Crystal record: VMnFe4 (P63mc)

VMnFe4 was derived from TaMnFe4 (P63mc; itself made from Fe2W by substitution) by replacing Ta by V.

How was it computed?
Structure relaxed by PBEsol in the program VASP. Relaxed separately: the machine-learned potential SevenNet-0.

Computing times, on virtual CPUs of a shared server
Method | k-points | One run
PBEsol (VASP) | 7×7×4 | 2.8 min on 6 CPUs
SevenNet-0 | n/a | under 1 s on 1 CPU
One run is the wall time to compute the 12-atom cell from scratch, at fixed geometry with those k-points, plus any analysis of its bands, orbitals and charges, which differs between methods.

The formation energy's elemental references include antiferromagnetic fcc Mn. The spins were started parallel, and another order may lie lower.

Where are the atoms?
data_VMnFe4
_symmetry_space_group_name_H-M 'P63mc'
_symmetry_Int_Tables_number 186
_cell_length_a 4.576
_cell_length_b 4.576
_cell_length_c 7.426
_cell_angle_alpha 90
_cell_angle_beta 90
_cell_angle_gamma 120
loop_
_atom_site_label
_atom_site_fract_x
_atom_site_fract_y
_atom_site_fract_z
Mn1 0.6667 0.3333 0.4407
Fe1 0 0 0.4945
Fe2 0.1709 0.3417 0.2487
V1 0.6667 0.3333 0.0686

What is known of its stability?
At 0 K, SevenNet-0 finds no imaginary vibration in a supercell of 48 atoms.

What does the calculation predict?
Property | Method and value
Formation energy (eV/atom) | SevenNet-0 gives −0.048
Volume per atom (Å³) | SevenNet-0 gives 11.73
Bulk modulus (GPa) | SevenNet-0 gives 156